Li2CdLa3Pd3 (Amm2)

This crystal was modelled from MgLaPd (P-62m) by replacing Mg by Li, then replacing 33.3% of the Li by Cd in an ordered pattern.

Structure relaxed by PBEsol in the program VASP. Also run on that structure: r2SCAN (Quantum ESPRESSO). Relaxed separately: the machine-learned potential PET-OMAD-S.

Computing times, on virtual CPUs of a shared Intel Xeon server
Method | k-points | One run
PBEsol (VASP) | 5×5×8 | not given
r2SCAN (Quantum ESPRESSO) | 5×5×8 | 4.3 min on 12 CPUs
OFR2 (VASP) | 5×5×8 | not given
PET-OMAD-S | n/a | under 1 s on 1 CPU
One run is the wall time to compute the 9-atom cell from scratch, at fixed geometry with those k-points, plus any analysis of its bands, orbitals and charges, which differs between methods.

The density of states is a broadened average over interpolated bands, and can be 20% or more from the value at the Fermi level itself.

Property | PBEsol | PET-OMAD-S | r2SCAN
Formation energy (eV/atom) | −0.561 | −0.599 | n/a
Volume per atom (Å³) | 22.11 | 22.00 | n/a
Bulk modulus (GPa) | n/a | 53 | n/a
Density of states within 0.4 eV of E_F (states/eV per atom) | 0.67 | n/a | 0.60

It has no band gap in PBEsol. PBEsol in the program GPAW has no result, as it didn't converge within the allowed steps.

At 0 K, PET-OMAD-S finds no imaginary vibration in a supercell of 18 atoms.

The crystal is orthorhombic (Amm2). Its primitive cell in JSON:
{"lattice_angstrom": [[0.0, 6.4258, 3.6855], [0.0, -6.4469, 3.7221], [4.174, 0.0, 0.0]], "species": ["Cd", "Li", "Li", "Pd", "Pd", "Pd", "La", "La", "La"], "fractional": [[0.0, 0.2324, 0.5], [0.2294, 0.002, 0.5], [0.7706, 0.7726, 0.5], [0.0, 0.9869, 0.0], [0.6654, 0.3336, 0.5], [0.3346, 0.6682, 0.5], [0.0, 0.5866, 0.0], [0.5863, 0.002, 0.0], [0.4137, 0.4158, 0.0]]}